Relaxed structures: In3Al3P5As

One point defect at a time was put into In3Al3P5As: P vacancy (site 2 of 5); P vacancy (site 4 of 5); As-on-In antisite (site 1 of 3). The perfect cell has 24 atoms. Its lattice was held, and the atoms relaxed.

In3Al3P5As (P1), relaxed in r2SCAN:
24
Lattice="-2.3443 4.0424 6.5982 2.3443 4.0424 -6.5982 -8.1711 -2.0212 -6.5862" pbc="T T T"
In -5.84 2.022 -13.142
Al -1.172 2.021 -6.601
In -4.633 4.042 -6.591
In -8.184 2.022 -6.544
P -2.207 4.042 -5.838
P -5.808 2.021 -5.638
P -5.808 6.063 -5.638
In -2.326 0.001 -3.283
Al -5.808 2.021 -3.288
Al 1.127 2.021 -3.347
In -2.326 4.043 -3.283
Al -5.808 6.064 -3.288
As -7.032 0 -2.609
As -7.032 4.042 -2.609
P 0.117 4.042 -2.518
P -3.6 2.022 -2.386
P -3.6 6.064 -2.386
Al -3.516 2.021 -0.003
In -6.977 4.042 0.007
P -4.552 4.042 0.761
P -1.313 2.021 0.873
P -1.313 6.064 0.873
Al -1.217 2.021 3.251
P -2.227 4.042 4.08

In3Al3P5As (P1), relaxed in PBEsol:
24
Lattice="-2.33 4.0336 6.5729 2.33 4.0336 -6.5729 -8.1475 -2.0168 -6.5702" pbc="T T T"
In -5.83 2.017 -13.096
Al -1.175 2.016 -6.58
In -4.621 4.033 -6.574
In -8.16 2.017 -6.523
P -2.206 4.033 -5.816
P -5.791 2.017 -5.63
P -5.791 6.05 -5.63
In -2.318 0.001 -3.273
Al -5.786 2.017 -3.283
Al 1.113 2.017 -3.332
In -2.318 4.034 -3.273
Al -5.786 6.05 -3.283
As -7.011 0 -2.607
As -7.011 4.033 -2.607
P 0.11 4.033 -2.502
P -3.583 2.018 -2.385
P -3.583 6.051 -2.385
Al -3.505 2.016 -0.007
In -6.951 4.033 -0.001
P -4.536 4.033 0.757
P -1.305 2.017 0.867
P -1.305 6.051 0.867
Al -1.217 2.017 3.241
P -2.22 4.033 4.07

In3Al3P5As (P1), relaxed in r2SCAN+rVV10:
24
Lattice="-2.3374 4.0323 6.5806 2.3374 4.0323 -6.5806 -8.1501 -2.0161 -6.5696" pbc="T T T"
In -5.824 2.017 -13.107
Al -1.17 2.016 -6.583
In -4.621 4.032 -6.577
In -8.162 2.017 -6.527
P -2.203 4.032 -5.822
P -5.792 2.016 -5.625
P -5.792 6.048 -5.625
In -2.32 0.001 -3.275
Al -5.792 2.016 -3.279
Al 1.122 2.016 -3.338
In -2.32 4.033 -3.275
Al -5.792 6.048 -3.279
As -7.015 0 -2.604
As -7.015 4.032 -2.604
P 0.116 4.032 -2.51
P -3.59 2.017 -2.38
P -3.59 6.049 -2.38
Al -3.507 2.016 -0.003
In -6.959 4.032 0.004
P -4.54 4.032 0.759
P -1.309 2.016 0.87
P -1.309 6.049 0.87
Al -1.215 2.016 3.243
P -2.221 4.032 4.071

A neutral P vacancy (site 2 of 5) in In3Al3P5As (P1), 24-atom cell, relaxed in r2SCAN:
23
Lattice="-2.3443 4.0424 6.5982 2.3443 4.0424 -6.5982 -8.1711 -2.0212 -6.5862" pbc="T T T"
Al -3.519 2.038 -9.908
As -4.678 4.011 -9.016
Al -1.296 1.972 -6.663
In -8.113 6.013 -6.546
In -4.059 3.855 -6.318
P -5.711 5.868 -5.651
P -5.778 2.027 -5.622
In -2.471 4.086 -3.587
Al 1.081 2.051 -3.36
Al -5.887 1.972 -3.264
Al 1.148 6.064 -3.286
In -2.345 -0.004 -3.212
As -7.079 4.038 -2.609
P -0.012 4.066 -2.605
P -3.634 2.048 -2.396
P -3.662 6.061 -2.402
Al -3.32 2.373 -0.114
In -7.098 3.962 0.017
In -0.005 4.127 -0.013
P -4.651 4.05 0.808
P -1.228 2.03 0.897
P -1.43 6.11 0.85
P -2.238 4.052 4.078

A neutral P vacancy (site 2 of 5) in In3Al3P5As (P1), 24-atom cell, relaxed in PBEsol:
23
Lattice="-2.33 4.0336 6.5729 2.33 4.0336 -6.5729 -8.1475 -2.0168 -6.5702" pbc="T T T"
Al -3.51 2.038 -9.885
As -4.666 4.002 -8.974
Al -1.32 1.998 -6.63
In -8.085 5.994 -6.527
In -4.028 3.844 -6.299
P -5.761 2.031 -5.621
P -5.682 5.84 -5.65
In -2.459 4.075 -3.573
Al -5.867 1.967 -3.264
Al 1.072 2.047 -3.346
Al 1.14 6.052 -3.269
In -2.341 -0.003 -3.204
As -7.052 4.033 -2.609
P -0.021 4.057 -2.595
P -3.619 2.047 -2.399
P -3.645 6.045 -2.402
Al -3.326 2.338 -0.1
In -7.076 3.953 0.011
In -0.016 4.12 -0.014
P -4.64 4.048 0.803
P -1.43 6.099 0.844
P -1.211 2.021 0.894
P -2.23 4.044 4.065

A neutral P vacancy (site 2 of 5) in In3Al3P5As (P1), 24-atom cell, relaxed in r2SCAN+rVV10:
23
Lattice="-2.3374 4.0323 6.5806 2.3374 4.0323 -6.5806 -8.1501 -2.0161 -6.5696" pbc="T T T"
Al -3.509 2.032 -9.887
As -4.665 3.999 -8.989
Al -1.31 1.984 -6.64
In -8.088 5.995 -6.528
In -4.027 3.839 -6.305
P -5.761 2.026 -5.613
P -5.688 5.841 -5.643
In -2.46 4.077 -3.58
Al -5.872 1.966 -3.258
Al 1.076 2.047 -3.35
Al 1.145 6.049 -3.274
In -2.341 -0.005 -3.204
As -7.062 4.029 -2.606
P -0.015 4.057 -2.596
P -3.624 2.045 -2.391
P -3.652 6.043 -2.397
Al -3.315 2.358 -0.107
In -7.084 3.949 0.014
In -0.009 4.122 -0.011
P -4.643 4.042 0.806
P -1.435 6.1 0.848
P -1.219 2.023 0.896
P -2.233 4.042 4.068

A neutral P vacancy (site 4 of 5) in In3Al3P5As (P1), 24-atom cell, relaxed in r2SCAN:
23
Lattice="-2.3443 4.0424 6.5982 2.3443 4.0424 -6.5982 -8.1711 -2.0212 -6.5862" pbc="T T T"
In -5.842 2.013 -13.073
In -4.663 0.039 -6.581
Al -1.211 2.036 -6.604
In -4.607 4.027 -6.481
P -5.964 2.034 -5.721
P -2.18 4.021 -5.686
P -5.804 6.078 -5.622
Al -9.188 0.351 -3.468
In -2.435 -0.061 -3.273
Al -5.824 2.073 -3.342
Al -5.766 6.023 -3.278
In -1.858 3.894 -3.041
As -7.122 4.071 -2.609
As -6.954 0.005 -2.543
P -3.592 2.033 -2.379
P -3.538 5.913 -2.384
In -0.162 4.078 -0.33
Al -3.579 1.983 0.018
P -1.329 2.05 0.84
P -4.582 4.038 0.772
P -1.348 6.05 0.848
Al -1.302 5.974 3.178
P -2.315 4.04 4.122

A neutral P vacancy (site 4 of 5) in In3Al3P5As (P1), 24-atom cell, relaxed in PBEsol:
23
Lattice="-2.33 4.0336 6.5729 2.33 4.0336 -6.5729 -8.1475 -2.0168 -6.5702" pbc="T T T"
In -5.837 2.008 -13.025
In -4.647 0.041 -6.566
Al -1.209 2.029 -6.592
In -4.595 4.021 -6.455
P -5.951 2.029 -5.714
P -2.173 4.009 -5.662
P -5.788 6.069 -5.613
Al -9.166 0.346 -3.451
Al 0.991 1.968 -3.389
In -2.434 -0.068 -3.263
Al -5.81 2.077 -3.338
Al -5.74 6.002 -3.271
In -1.827 3.868 -3.038
As -7.12 4.067 -2.61
As -6.919 0.005 -2.532
P -3.575 2.032 -2.383
P -3.507 5.875 -2.393
In -0.153 4.068 -0.329
Al -3.567 1.978 0.01
P -1.32 2.051 0.831
P -4.563 4.03 0.767
P -1.339 6.029 0.843
P -2.318 4.039 4.116

A neutral P vacancy (site 4 of 5) in In3Al3P5As (P1), 24-atom cell, relaxed in r2SCAN+rVV10:
23
Lattice="-2.3374 4.0323 6.5806 2.3374 4.0323 -6.5806 -8.1501 -2.0161 -6.5696" pbc="T T T"
In -5.829 2.007 -13.037
In -4.65 0.04 -6.567
Al -1.206 2.029 -6.592
In -4.594 4.019 -6.461
P -5.952 2.029 -5.709
P -2.172 4.01 -5.668
P -5.789 6.065 -5.608
Al -9.165 0.35 -3.455
In -2.433 -0.066 -3.265
Al -5.813 2.072 -3.333
Al -5.748 6.004 -3.268
In -1.83 3.873 -3.034
As -7.116 4.064 -2.604
As -6.932 0.004 -2.532
P -3.582 2.031 -2.378
P -3.52 5.884 -2.384
In -0.156 4.07 -0.335
Al -3.569 1.979 0.015
P -1.324 2.048 0.835
P -4.569 4.029 0.769
P -1.343 6.03 0.846
Al -1.322 5.981 3.179
P -2.314 4.031 4.114

A neutral As-on-In antisite (site 1 of 3) in In3Al3P5As (P1), 24-atom cell, relaxed in r2SCAN:
24
Lattice="-2.3443 4.0424 6.5982 2.3443 4.0424 -6.5982 -8.1711 -2.0212 -6.5862" pbc="T T T"
Al -3.47 2.025 -9.861
Al -1.173 2.035 -6.6
As 2.324 4.039 -6.588
In -4.66 4.057 -6.57
In -8.178 2.021 -6.538
P -2.222 4.046 -5.827
P -5.808 2.018 -5.621
P -5.86 6.075 -5.612
Al 1.134 2.032 -3.354
Al -5.806 2.02 -3.271
In -2.326 4.045 -3.272
As -7.033 0.004 -2.586
As -7.034 4.041 -2.601
P 0.118 4.042 -2.512
P -3.592 2.014 -2.385
P -3.596 6.072 -2.385
Al -3.507 2.003 -0.002
In -6.988 4.035 0.011
P -4.543 4.036 0.744
P -1.286 1.976 0.872
P -1.299 6.1 0.873
Al -1.207 2.009 3.247
In -4.662 4.041 3.297
P -2.21 4.041 3.979

A neutral As-on-In antisite (site 1 of 3) in In3Al3P5As (P1), 24-atom cell, relaxed in PBEsol:
24
Lattice="-2.33 4.0336 6.5729 2.33 4.0336 -6.5729 -8.1475 -2.0168 -6.5702" pbc="T T T"
Al -1.176 2.029 -6.578
In -4.648 4.049 -6.553
As 2.31 4.028 -6.567
In -8.156 2.016 -6.516
P -2.221 4.037 -5.805
P -5.79 2.014 -5.615
P -5.851 6.063 -5.615
Al -5.783 2.016 -3.267
Al 1.119 2.029 -3.339
In -2.32 4.036 -3.262
Al -5.793 6.055 -3.265
As -7.01 0.004 -2.586
As -7.011 4.033 -2.602
P 0.109 4.033 -2.495
P -3.575 2.01 -2.381
P -3.581 6.059 -2.385
Al -3.493 2 -0.003
In -6.959 4.026 0.002
P -4.526 4.027 0.744
P -1.276 1.971 0.865
P -1.292 6.085 0.866
Al -1.206 2.002 3.237
In -4.64 4.033 3.287
P -2.202 4.032 3.991

A neutral As-on-In antisite (site 1 of 3) in In3Al3P5As (P1), 24-atom cell, relaxed in r2SCAN+rVV10:
24
Lattice="-2.3374 4.0323 6.5806 2.3374 4.0323 -6.5806 -8.1501 -2.0161 -6.5696" pbc="T T T"
Al -3.461 2.021 -9.834
Al -1.171 2.03 -6.582
In -4.651 4.049 -6.553
As 2.319 4.028 -6.575
In -8.157 2.015 -6.519
P -2.219 4.036 -5.811
P -5.792 2.013 -5.607
P -5.85 6.061 -5.599
Al -5.789 2.015 -3.262
Al 1.129 2.028 -3.345
In -2.32 4.034 -3.263
As -7.015 0.005 -2.579
As -7.016 4.031 -2.596
P 0.117 4.032 -2.502
P -3.581 2.008 -2.378
P -3.585 6.057 -2.379
Al -3.496 1.998 -0.002
In -6.97 4.024 0.009
P -4.532 4.026 0.741
P -1.28 1.968 0.868
P -1.295 6.086 0.869
Al -1.204 2.002 3.239
In -4.649 4.031 3.287
P -2.203 4.031 3.967
